Relaxed structures: MoSiC2

In MoSiC2, one Si atom in 8 was replaced by Al, Ga or Sb. All runs used one cell of 32 atoms, in which the atoms and the lattice relaxed.

Al substituting for Si in MoSiC2 (P63mc), 1 in 8, relaxed in PBE:
{"group": "P3m1", "cell": {"a": 6.271, "c": 11.124}, "sites": [["Al", "1a", 0, 0, 0.6895], ["C", "1a", 0, 0, 0.0108], ["C", "1a", 0, 0, 0.5004], ["C", "1b", "1/3", "2/3", 0.7417], ["C", "1c", "2/3", "1/3", 0.2397], ["C", "3d", 0.0012, 0.5006, 0.0138], ["C", "3d", 0.1665, 0.333, 0.2392], ["C", "3d", 0.3459, 0.1729, 0.7457], ["C", "3d", 0.5009, 0.0017, 0.5166], ["Mo", "1b", "1/3", "2/3", 0.9319], ["Mo", "1c", "2/3", "1/3", 0.4324], ["Mo", "3d", 0.1699, 0.3398, 0.4312], ["Mo", "3d", 0.3362, 0.1681, 0.9311], ["Si", "1a", 0, 0, 0.1865], ["Si", "3d", 0.5002, 0.0004, 0.1893], ["Si", "3d", 0.5009, 0.0019, 0.6916]]}

Ga substituting for Si in MoSiC2 (P63mc), 1 in 8, relaxed in PBE:
{"group": "P3m1", "cell": {"a": 6.275, "c": 11.141}, "sites": [["C", "1a", 0, 0, 0.0122], ["C", "1a", 0, 0, 0.4967], ["C", "1b", "1/3", "2/3", 0.7417], ["C", "1c", "2/3", "1/3", 0.2394], ["C", "3d", 0.0013, 0.5006, 0.0137], ["C", "3d", 0.1666, 0.3333, 0.2391], ["C", "3d", 0.3489, 0.1745, 0.7464], ["C", "3d", 0.5012, 0.0024, 0.5167], ["Ga", "1a", 0, 0, 0.6908], ["Mo", "1b", "1/3", "2/3", 0.9319], ["Mo", "1c", "2/3", "1/3", 0.4321], ["Mo", "3d", 0.1705, 0.341, 0.4307], ["Mo", "3d", 0.3355, 0.1677, 0.9317], ["Si", "1a", 0, 0, 0.187], ["Si", "3d", 0.5002, 0.0004, 0.1891], ["Si", "3d", 0.5008, 0.0015, 0.6913]]}

Sb substituting for Si in MoSiC2 (P63mc), 1 in 8, relaxed in PBE:
{"group": "P3m1", "cell": {"a": 6.267, "c": 11.327}, "sites": [["C", "1a", 0, 0, 0.0187], ["C", "1a", 0, 0, 0.4827], ["C", "1b", "1/3", "2/3", 0.7413], ["C", "1c", "2/3", "1/3", 0.2394], ["C", "3d", 0.0045, 0.5023, 0.0164], ["C", "3d", 0.1671, 0.3341, 0.2386], ["C", "3d", 0.3576, 0.1788, 0.7491], ["C", "3d", 0.5035, 0.0071, 0.519], ["Mo", "1b", "1/3", "2/3", 0.9328], ["Mo", "1c", "2/3", "1/3", 0.4313], ["Mo", "3d", 0.1765, 0.3529, 0.4269], ["Mo", "3d", 0.3354, 0.1677, 0.9356], ["Sb", "1a", 0, 0, 0.6782], ["Si", "1a", 0, 0, 0.1886], ["Si", "3d", 0.0011, 0.5005, 0.6893], ["Si", "3d", 0.5004, 0.0007, 0.1902]]}
